Relaxed structures: SnWS4

In SnWS4, a fraction x of the Sn atoms was replaced by Pb. Every composition used one cell of 12 atoms with 2 of these sites, and the atoms and the lattice relaxed.

SnWS4 (P1), relaxed in rVV10 (our DFT code):
12
Lattice="-5.9767 -1.7141 0.23 -0.0013 6.8615 0.0057 0.8717 -3.4363 -6.4559" pbc="T T T"
S -0.924 0 -4.233
S -0.924 3.43 -4.23
S -3.883 -1.715 -3.639
S -3.884 1.716 -3.636
W -5.449 0 -2.904
W -5.45 3.431 -2.901
S -1.392 1.712 -1.621
S -1.393 5.143 -1.618
S -4.245 -0.002 -0.869
S -4.245 3.429 -0.866
Sn -0.128 -0.003 -0.017
Sn -0.129 3.428 -0.015

SnWS4 (P1), relaxed in BEEF-vdW (VASP) (doubtful: it relaxed to a cell whose proportions differ from the given one's by over 8%):
12
Lattice="-6.528 -1.6986 0.2876 -0.0015 6.7995 0.0025 1.0178 -3.4023 -6.343" pbc="T T T"
Sn -5.431 -1.702 -6.055
Sn -5.432 1.697 -6.054
S -0.895 -0.001 -4.235
S -0.896 3.399 -4.234
S -4.419 -1.699 -3.472
S -4.419 1.701 -3.471
W 0.452 1.699 -3.11
W 0.451 5.099 -3.109
S -1.317 1.698 -1.532
S -1.318 5.098 -1.53
S -4.73 0 -0.81
S -4.73 3.4 -0.808

SnWS4 (P1), relaxed in r2SCAN+rVV10 (our DFT code):
12
Lattice="-6.0707 -1.6798 0.2146 -0.0004 6.721 0.005 0.8781 -3.3654 -6.1987" pbc="T T T"
S -0.932 0 -4.143
S -0.932 3.36 -4.141
S -4.003 -1.68 -3.516
S -4.003 1.68 -3.513
W -5.603 -0.001 -2.836
W -5.603 3.36 -2.834
S -1.357 1.677 -1.485
S -1.358 5.038 -1.482
S -4.358 -0.003 -0.795
S -4.358 3.358 -0.792
Sn -0.034 -0.003 0.001
Sn -0.034 3.357 0.003

SnPbW2S8 (P1), relaxed in r2SCAN+rVV10 (our DFT code):
12
Lattice="-5.9308 -1.697 0.2194 -0.0028 6.7989 0.005 0.8455 -3.4051 -6.4923" pbc="T T T"
Pb 0.664 -3.409 -6.452
S -0.874 -0.001 -4.267
S -0.935 3.398 -4.145
S -3.874 -1.695 -3.65
S -3.87 1.7 -3.644
W -5.4 0.011 -2.911
W -5.396 3.391 -2.909
S -1.388 1.726 -1.681
S -1.39 5.065 -1.679
S -4.219 0.036 -0.913
S -4.22 3.364 -0.914
Sn -0.146 3.397 -0.104

SnPbW2S8 (P1), relaxed in vdW-DF-C09 (SIESTA):
12
Lattice="-5.6774 -1.6828 0.3555 -0.0054 6.7496 -0.0014 0.9592 -3.3743 -6.5408" pbc="T T T"
Pb 0.85 3.373 -6.457
S -0.862 -0.001 -4.3
S -0.911 3.372 -4.229
S -3.586 -1.678 -3.557
S -3.577 1.69 -3.522
W -5.147 0.014 -2.804
W -5.149 3.371 -2.808
S -1.361 1.722 -1.693
S -1.365 5.027 -1.704
S -3.885 0.031 -0.834
S -3.889 3.356 -0.842
Sn -0.062 3.377 -0.004

PbWS4 (P1), relaxed in rVV10 (our DFT code):
12
Lattice="-5.8738 -1.7359 0.2912 -0.0078 6.9705 0.0045 0.8972 -3.4911 -6.8387" pbc="T T T"
S -0.897 -0.003 -4.334
S -0.901 3.483 -4.332
S -3.796 -1.735 -3.775
S -3.8 1.75 -3.773
W -5.304 0.005 -2.972
W -5.308 3.49 -2.97
S -1.397 1.739 -1.832
S -1.401 5.224 -1.83
S -4.075 0.004 -1.024
S -4.079 3.489 -1.022
Pb -0.199 -0.003 0.006
Pb -0.203 3.482 0.008

PbWS4 (P1), relaxed in BEEF-vdW (VASP):
12
Lattice="-6.2357 -1.7303 0.205 -0.0007 6.9224 0.0045 0.8464 -3.4661 -6.8727" pbc="T T T"
S -0.894 -0.001 -4.297
S -0.894 3.46 -4.295
S -4.165 -1.731 -3.883
S -4.166 1.73 -3.88
W -5.645 -0.001 -3.061
W -5.645 3.46 -3.059
S -1.411 1.729 -1.882
S -1.412 5.19 -1.879
S -4.477 -0.003 -1.104
S -4.477 3.459 -1.102
Pb -0.258 -0.003 -0.038
Pb -0.259 3.459 -0.035
